Relaxed structures: HfZrS4

In a sheet of HfZrS4, every Hf atom was replaced by Mo, Sn or Pt. Each began in the structure of HfZrS4, and the atoms and the in-plane lattice relaxed within its symmetry.

A sheet of HfZrS4, relaxed in PBEsol (VASP):
12
Lattice="3.6135 0 0 0 12.5077 0 0 0 15.9334" pbc="T T F"
S 1.807 2.114 6.515
S 0 5.218 6.529
S 1.807 8.31 6.525
S 0 11.458 6.51
Zr 1.807 0.009 7.958
Hf 0 3.136 7.959
Hf 1.807 6.244 7.974
Zr 0 9.37 7.976
S 0 1.07 9.408
S 1.807 4.162 9.404
S 0 7.266 9.418
S 1.807 10.43 9.423

A sheet of MoZrS4, unstable to distortion according to a learned potential, relaxed in PBEsol (VASP):
12
Lattice="3.3575 0 0 0 11.6806 0 0 0 15.8788" pbc="T T F"
S 0 4.901 6.288
S 1.679 7.593 6.394
S 0 10.71 6.438
S 1.679 2.202 6.471
Zr 1.679 0.163 7.939
Mo 1.679 5.521 7.903
Zr 0 8.596 7.94
Mo 0 3.239 7.976
S 0 6.557 9.408
S 1.679 9.73 9.441
S 0 1.167 9.485
S 1.679 3.858 9.591

A sheet of SnZrS4, relaxed in PBEsol (VASP):
12
Lattice="3.6326 0 0 0 12.6729 0 0 0 15.9017" pbc="T T F"
S 1.816 8.443 6.349
S 0 5.288 6.475
S 1.816 2.049 6.569
S 0 11.77 6.579
Zr 0 9.549 7.711
Sn 0 3.17 7.945
Sn 1.816 6.334 7.957
Zr 1.816 12.628 8.191
S 0 7.455 9.333
S 1.816 10.407 9.322
S 1.816 4.216 9.427
S 0 1.061 9.553

A sheet of PtZrS4, relaxed in PBEsol (VASP):
12
Lattice="3.5832 0 0 0 11.798 0 0 0 15.8644" pbc="T T F"
S 1.792 7.755 6.317
S 1.792 2.165 6.542
S 0 10.927 6.524
S 0 4.925 6.697
Zr 0 8.732 7.823
Pt 0 2.93 7.947
Pt 1.792 5.918 7.918
Zr 1.792 0.115 8.042
S 1.792 3.922 9.167
S 0 6.683 9.322
S 1.792 9.718 9.34
S 0 1.093 9.547

A sheet of PtZrS4, held on the lattice of HfZrS4, relaxed in PBEsol (VASP):
12
Lattice="3.6135 0 0 0 12.5077 0 0 0 15.9334" pbc="T T F"
S 1.807 8.187 6.493
S 0 11.522 6.565
S 1.807 2.267 6.671
S 0 5.188 6.769
Pt 1.807 6.223 7.948
Zr 0 9.317 7.887
Zr 1.807 0.062 8.047
Pt 0 3.157 7.986
S 1.807 4.192 9.164
S 0 7.113 9.263
S 0 1.193 9.441
S 1.807 10.365 9.369
